Relaxed structures: AlB2

The outermost plane of Al on both faces of a (11-20) film of AlB2 was replaced by Mg, Mn or W. The film has 15 atoms in its cell. They relaxed, at the in-plane lattice that an earlier step gave it.

A (11-20) film of AlB2, about 8 Å thick, relaxed in PBEsol (GPAW):
15
Lattice="3.2595 0 0 0 5.1985 0 0 0 19.0022" pbc="T T F"
Al 0 2.599 6.286
B 1.63 0.828 6.531
B 1.63 4.371 6.531
Al 0 0 7.873
B 1.63 1.743 7.996
B 1.63 3.455 7.996
B 1.63 0.856 9.501
Al 0 2.599 9.501
B 1.63 4.343 9.501
B 1.63 1.743 11.006
B 1.63 3.455 11.006
Al 0 0 11.13
B 1.63 0.828 12.471
B 1.63 4.371 12.471
Al 0 2.599 12.716

A (11-20) film of AlB2, about 8 Å thick, with Mg for the outermost Al, relaxed in PBEsol (GPAW):
15
Lattice="3.2595 0 0 0 5.1985 0 0 0 19.4306" pbc="T T F"
Mg 0 2.599 6.374
B 1.63 0.789 6.804
B 1.63 4.41 6.804
Al 0 0 8.121
B 1.63 1.753 8.213
B 1.63 3.446 8.213
B 1.63 0.85 9.715
Al 0 2.599 9.715
B 1.63 4.349 9.715
B 1.63 1.753 11.217
B 1.63 3.446 11.217
Al 0 0 11.309
B 1.63 0.789 12.627
B 1.63 4.41 12.627
Mg 0 2.599 13.057

A (11-20) film of AlB2, about 8 Å thick, with Mn for the outermost Al, spin-polarized, relaxed in PBEsol (GPAW):
15
Lattice="3.2595 0 0 0 5.1985 0 0 0 19.4306" pbc="T T F"
B 1.63 0.847 6.726
B 1.63 4.351 6.726
Mn 0 2.599 6.987
Al 0 0 8.04
B 1.63 1.733 8.211
B 1.63 3.466 8.211
B 1.63 0.847 9.715
Al 0 2.599 9.715
B 1.63 4.352 9.715
B 1.63 1.733 11.219
B 1.63 3.466 11.219
Al 0 0 11.391
Mn 0 2.599 12.444
B 1.63 0.847 12.705
B 1.63 4.351 12.705

A (11-20) film of AlB2, about 8 Å thick, with W for the outermost Al, relaxed in PBEsol (GPAW):
15
Lattice="3.2595 0 0 0 5.1985 0 0 0 19.4306" pbc="T T F"
B 1.63 0.879 6.632
B 1.63 4.32 6.632
W 0 2.599 6.847
Al 0 0 7.965
B 1.63 1.721 8.232
B 1.63 3.477 8.232
B 1.63 0.851 9.715
Al 0 2.599 9.715
B 1.63 4.347 9.715
B 1.63 1.721 11.198
B 1.63 3.477 11.198
Al 0 0 11.466
W 0 2.599 12.584
B 1.63 0.879 12.798
B 1.63 4.32 12.798
